Relaxed structures: MnAsSe4

The amount of Ti in a sheet of MnAsSe4 was varied, by putting it in place of one Mn atom in cells of 36 and 24 atoms. In each cell the atoms and the in-plane lattice relaxed.

A sheet of MnAsSe4, spin-polarized, relaxed in PBEsol:
6
Lattice="3.4957 0 0 0 6.2329 0 0 0 15.9839" pbc="T T F"
Se 0 4.319 6.532
Se 1.748 0.971 6.595
Mn 0 0 7.992
As 1.748 3.116 7.992
Se 1.748 5.262 9.388
Se 0 1.914 9.452

Ti substituting for Mn in a sheet of MnAsSe4, 16.7% Ti, spin-polarized, relaxed in PBEsol:
36
Lattice="10.4493 6.2667 0 -10.4493 6.2667 0 0 0 15.9839" pbc="T T F"
Se 0 10.532 6.445
Se 0 4.339 6.549
Se -6.954 4.354 6.525
Se -3.489 4.353 6.548
Se 3.489 4.353 6.548
Se 6.954 4.354 6.525
Se -8.646 7.311 6.538
Se 8.646 7.311 6.538
Se -1.754 7.225 6.587
Se 1.754 7.225 6.587
Se -5.233 7.253 6.602
Se 5.233 7.253 6.602
Ti 0 0 7.992
As -5.225 3.133 7.992
As -1.737 3.142 8.025
As 1.737 3.142 8.025
As 5.225 3.133 7.992
Mn -6.986 6.267 7.992
Mn -3.502 6.267 7.992
Mn 0 6.267 7.992
Mn 3.502 6.267 7.992
Mn 6.986 6.267 7.992
As -1.737 9.391 7.959
As 1.737 9.391 7.959
Se -8.646 5.222 9.446
Se 8.646 5.222 9.446
Se -5.233 5.28 9.382
Se -1.754 5.309 9.397
Se 1.754 5.309 9.397
Se 5.233 5.28 9.382
Se -3.489 8.18 9.436
Se 0 8.195 9.435
Se 3.489 8.18 9.436
Se 0 2.002 9.539
Se -6.954 8.179 9.459
Se 6.954 8.179 9.459

Ti substituting for Mn in a sheet of MnAsSe4, 16.7% Ti, spin-polarized, relaxed in r2SCAN:
36
Lattice="10.7309 6.3058 0 -10.7309 6.3058 0 0 0 15.9839" pbc="T T F"
Se -7.147 4.333 6.519
Se -3.586 4.336 6.531
Se 0 4.329 6.525
Se 3.586 4.336 6.531
Se 7.147 4.333 6.519
Se -8.893 7.336 6.532
Se 8.893 7.336 6.532
Se 0 10.563 6.473
Se -5.371 7.295 6.585
Se -1.8 7.279 6.583
Se 1.8 7.279 6.583
Se 5.371 7.295 6.585
Ti 0 0 7.992
As -5.365 3.153 7.992
As -1.786 3.159 7.999
As 1.786 3.159 7.999
As 5.365 3.153 7.992
Mn -7.165 6.306 7.992
Mn -3.591 6.306 7.992
Mn 0 6.306 7.992
Mn 3.591 6.306 7.992
Mn 7.165 6.306 7.992
As -1.786 9.452 7.984
As 1.786 9.452 7.984
Se -5.371 5.316 9.398
Se -1.8 5.333 9.401
Se 1.8 5.333 9.401
Se 5.371 5.316 9.398
Se 0 2.049 9.511
Se -8.893 5.276 9.452
Se 8.893 5.276 9.452
Se -7.147 8.279 9.465
Se -3.586 8.276 9.453
Se 0 8.282 9.459
Se 3.586 8.276 9.453
Se 7.147 8.279 9.465

Ti substituting for Mn in a sheet of MnAsSe4, 25% Ti, spin-polarized, relaxed in PBEsol:
24
Lattice="6.9183 6.3046 0 -6.9183 6.3046 0 0 0 15.9839" pbc="T T F"
Se 0 10.618 6.43
Se -3.43 4.396 6.535
Se 3.43 4.396 6.535
Se -5.128 7.374 6.54
Se 5.128 7.374 6.54
Se 0 4.37 6.567
Se -1.739 7.267 6.583
Se 1.739 7.267 6.583
As -1.731 9.455 7.943
As 1.731 9.455 7.943
Ti 0 0 7.992
As -1.731 3.154 8.041
As 1.731 3.154 8.041
Mn -3.481 6.305 7.992
Mn 0 6.305 7.992
Mn 3.481 6.305 7.992
Se -5.128 5.236 9.443
Se 5.128 5.236 9.443
Se -1.739 5.342 9.401
Se 1.739 5.342 9.401
Se -3.43 8.214 9.449
Se 0 8.239 9.416
Se 3.43 8.214 9.449
Se 0 1.991 9.554

Ti substituting for Mn in a sheet of MnAsSe4, 25% Ti, spin-polarized, relaxed in r2SCAN:
24
Lattice="7.1455 6.3254 0 -7.1455 6.3254 0 0 0 15.9839" pbc="T T F"
Se 0 4.342 6.531
Se -3.568 4.352 6.528
Se 3.568 4.352 6.528
Se -5.315 7.37 6.532
Se 5.315 7.37 6.532
Se 0 10.602 6.472
Se -1.797 7.3 6.587
Se 1.797 7.3 6.587
Ti 0 0 7.992
As -1.788 3.165 7.999
As 1.788 3.165 7.999
Mn -3.591 6.325 7.992
Mn 0 6.325 7.992
Mn 3.591 6.325 7.992
As -1.788 9.486 7.985
As 1.788 9.486 7.985
Se -1.797 5.351 9.396
Se 1.797 5.351 9.396
Se 0 2.048 9.512
Se -5.315 5.281 9.452
Se 5.315 5.281 9.452
Se -3.568 8.299 9.456
Se 0 8.309 9.453
Se 3.568 8.299 9.456
